Relaxed structures: In3GaSbAs3

Biaxial strain was applied to In3GaSbAs3 in the (100) plane. Positive strain is tensile. Indices refer to the conventional cell of the ordered crystal (Amm2). The atoms and the rest of the lattice relaxed, so that the only stress is the imposed one.

In3GaSbAs3 (Amm2), relaxed in AM05 (VASP):
{"group": "Amm2", "cell": {"a": 4.326, "b": 8.624, "c": 12.228}, "sites": [["As", "2a", 0, 0, 0.9992], ["As", "4e", 0.5, 0.2404, 0.2546], ["Ga", "2b", 0.5, 0, 0.3665], ["In", "2b", 0.5, 0, 0.8753], ["In", "4d", 0, 0.2415, 0.1294], ["Sb", "2a", 0, 0, 0.4911]]}

In3GaSbAs3 (Amm2), relaxed in SG4 (VASP):
{"group": "Amm2", "cell": {"a": 4.312, "b": 8.591, "c": 12.183}, "sites": [["As", "2a", 0, 0, 0.999], ["As", "4e", 0.5, 0.2404, 0.2547], ["Ga", "2b", 0.5, 0, 0.3665], ["In", "2b", 0.5, 0, 0.8751], ["In", "4d", 0, 0.2414, 0.1296], ["Sb", "2a", 0, 0, 0.491]]}

In3GaSbAs3 (Amm2), relaxed in r2SCAN+D3(BJ) (our DFT code):
{"group": "Amm2", "cell": {"a": 4.307, "b": 8.589, "c": 12.173}, "sites": [["As", "2a", 0, 0, 0.999], ["As", "4e", 0.5, 0.24, 0.2547], ["Ga", "2b", 0.5, 0, 0.3667], ["In", "2b", 0.5, 0, 0.875], ["In", "4d", 0, 0.2414, 0.1294], ["Sb", "2a", 0, 0, 0.491]]}

In3GaSbAs3 (Amm2), +1.2% biaxial strain in the (100) plane, relaxed in r2SCAN (our DFT code):
{"group": "Amm2", "cell": {"a": 4.297, "b": 8.737, "c": 12.38}, "sites": [["As", "2a", 0, 0, 0], ["As", "4e", 0.5, 0.2399, 0.2554], ["Ga", "2b", 0.5, 0, 0.3658], ["In", "2b", 0.5, 0, 0.8745], ["In", "4d", 0, 0.2411, 0.1285], ["Sb", "2a", 0, 0, 0.4919]]}

In3GaSbAs3 (Amm2), +1.2% biaxial strain in the (100) plane, relaxed in PBEsol (our DFT code):
{"group": "Amm2", "cell": {"a": 4.279, "b": 8.704, "c": 12.339}, "sites": [["As", "2a", 0, 0, 0.0001], ["As", "4e", 0.5, 0.2403, 0.2554], ["Ga", "2b", 0.5, 0, 0.3658], ["In", "2b", 0.5, 0, 0.8745], ["In", "4d", 0, 0.2414, 0.1285], ["Sb", "2a", 0, 0, 0.4919]]}

In3GaSbAs3 (Amm2), +1.2% biaxial strain in the (100) plane, relaxed in HSE06 (our DFT code):
{"group": "Amm2", "cell": {"a": 4.296, "b": 8.729, "c": 12.396}, "sites": [["As", "2a", 0, 0, 0.9999], ["As", "4e", 0.5, 0.2405, 0.2548], ["Ga", "2b", 0.5, 0, 0.3669], ["In", "2b", 0.5, 0, 0.8749], ["In", "4d", 0, 0.2419, 0.1286], ["Sb", "2a", 0, 0, 0.4915]]}

In3GaSbAs3 (Amm2), +2.4% biaxial strain in the (100) plane, relaxed in r2SCAN (our DFT code):
{"group": "Amm2", "cell": {"a": 4.269, "b": 8.841, "c": 12.527}, "sites": [["As", "2a", 0, 0, 0.0007], ["As", "4e", 0.5, 0.2398, 0.2558], ["Ga", "2b", 0.5, 0, 0.3653], ["In", "2b", 0.5, 0, 0.8741], ["In", "4d", 0, 0.241, 0.1279], ["Sb", "2a", 0, 0, 0.4925]]}

In3GaSbAs3 (Amm2), +2.4% biaxial strain in the (100) plane, relaxed in PBEsol (our DFT code):
{"group": "Amm2", "cell": {"a": 4.25, "b": 8.807, "c": 12.486}, "sites": [["As", "2a", 0, 0, 0.0009], ["As", "4e", 0.5, 0.2402, 0.2559], ["Ga", "2b", 0.5, 0, 0.3652], ["In", "2b", 0.5, 0, 0.874], ["In", "4d", 0, 0.2413, 0.1278], ["Sb", "2a", 0, 0, 0.4926]]}

In3GaSbAs3 (Amm2), +2.4% biaxial strain in the (100) plane, relaxed in HSE06 (our DFT code):
{"group": "Amm2", "cell": {"a": 4.271, "b": 8.832, "c": 12.543}, "sites": [["As", "2a", 0, 0, 0.0008], ["As", "4e", 0.5, 0.2404, 0.2556], ["Ga", "2b", 0.5, 0, 0.3653], ["In", "2b", 0.5, 0, 0.8744], ["In", "4d", 0, 0.2412, 0.1278], ["Sb", "2a", 0, 0, 0.4927]]}

In3GaSbAs3 (Amm2), +3.6% biaxial strain in the (100) plane, relaxed in r2SCAN (our DFT code):
{"group": "Amm2", "cell": {"a": 4.244, "b": 8.944, "c": 12.674}, "sites": [["As", "2a", 0, 0, 0.0014], ["As", "4e", 0.5, 0.2397, 0.2562], ["Ga", "2b", 0.5, 0, 0.3649], ["In", "2b", 0.5, 0, 0.8738], ["In", "4d", 0, 0.2409, 0.1273], ["Sb", "2a", 0, 0, 0.4929]]}

In3GaSbAs3 (Amm2), +3.6% biaxial strain in the (100) plane, relaxed in PBEsol (our DFT code):
{"group": "Amm2", "cell": {"a": 4.219, "b": 8.91, "c": 12.632}, "sites": [["As", "2a", 0, 0, 0.0017], ["As", "4e", 0.5, 0.2401, 0.2564], ["Ga", "2b", 0.5, 0, 0.3645], ["In", "2b", 0.5, 0, 0.8736], ["In", "4d", 0, 0.2411, 0.127], ["Sb", "2a", 0, 0, 0.4933]]}

In3GaSbAs3 (Amm2), +3.6% biaxial strain in the (100) plane, relaxed in AM05 (VASP):
{"group": "Amm2", "cell": {"a": 4.239, "b": 8.934, "c": 12.668}, "sites": [["As", "2a", 0, 0, 0.0017], ["As", "4e", 0.5, 0.2402, 0.2561], ["Ga", "2b", 0.5, 0, 0.3646], ["In", "2b", 0.5, 0, 0.874], ["In", "4d", 0, 0.2413, 0.1272], ["Sb", "2a", 0, 0, 0.493]]}

In3GaSbAs3 (Amm2), +3.6% biaxial strain in the (100) plane, relaxed in SG4 (VASP):
{"group": "Amm2", "cell": {"a": 4.212, "b": 8.901, "c": 12.621}, "sites": [["As", "2a", 0, 0, 0.0017], ["As", "4e", 0.5, 0.2401, 0.2566], ["Ga", "2b", 0.5, 0, 0.3643], ["In", "2b", 0.5, 0, 0.8734], ["In", "4d", 0, 0.2411, 0.127], ["Sb", "2a", 0, 0, 0.4933]]}

In3GaSbAs3 (Amm2), +3.6% biaxial strain in the (100) plane, relaxed in r2SCAN+D3(BJ) (our DFT code):
{"group": "Amm2", "cell": {"a": 4.221, "b": 8.898, "c": 12.612}, "sites": [["As", "2a", 0, 0, 0.0014], ["As", "4e", 0.5, 0.2397, 0.2564], ["Ga", "2b", 0.5, 0, 0.3649], ["In", "2b", 0.5, 0, 0.8735], ["In", "4d", 0, 0.2409, 0.1272], ["Sb", "2a", 0, 0, 0.4931]]}

In3GaSbAs3 (Amm2), +3.6% biaxial strain in the (100) plane, relaxed in HSE06 (our DFT code):
{"group": "Amm2", "cell": {"a": 4.246, "b": 8.936, "c": 12.69}, "sites": [["As", "2a", 0, 0, 0.0015], ["As", "4e", 0.5, 0.2403, 0.2559], ["Ga", "2b", 0.5, 0, 0.3649], ["In", "2b", 0.5, 0, 0.8741], ["In", "4d", 0, 0.2411, 0.1273], ["Sb", "2a", 0, 0, 0.4932]]}

In3GaSbAs3 (Amm2), +3.6% biaxial strain in the (100) plane, other dimensions held, relaxed in r2SCAN (our DFT code):
{"group": "Amm2", "cell": {"a": 4.328, "b": 8.944, "c": 12.674}, "sites": [["As", "2a", 0, 0, 0.0008], ["As", "4e", 0.5, 0.2397, 0.2555], ["Ga", "2b", 0.5, 0, 0.3654], ["In", "2b", 0.5, 0, 0.8747], ["In", "4d", 0, 0.2409, 0.128], ["Sb", "2a", 0, 0, 0.4922]]}

In3GaSbAs3 (Amm2), +3.6% biaxial strain in the (100) plane, other dimensions held, relaxed in PBEsol (our DFT code):
{"group": "Amm2", "cell": {"a": 4.315, "b": 8.91, "c": 12.632}, "sites": [["As", "2a", 0, 0, 0.0009], ["As", "4e", 0.5, 0.2401, 0.2555], ["Ga", "2b", 0.5, 0, 0.3653], ["In", "2b", 0.5, 0, 0.8747], ["In", "4d", 0, 0.2412, 0.1279], ["Sb", "2a", 0, 0, 0.4923]]}

In3GaSbAs3 (Amm2), +3.6% biaxial strain in the (100) plane, other dimensions held, relaxed in HSE06 (our DFT code):
{"group": "Amm2", "cell": {"a": 4.328, "b": 8.936, "c": 12.69}, "sites": [["As", "2a", 0, 0, 0.0009], ["As", "4e", 0.5, 0.2403, 0.2552], ["Ga", "2b", 0.5, 0, 0.3654], ["In", "2b", 0.5, 0, 0.8749], ["In", "4d", 0, 0.2411, 0.1279], ["Sb", "2a", 0, 0, 0.4925]]}
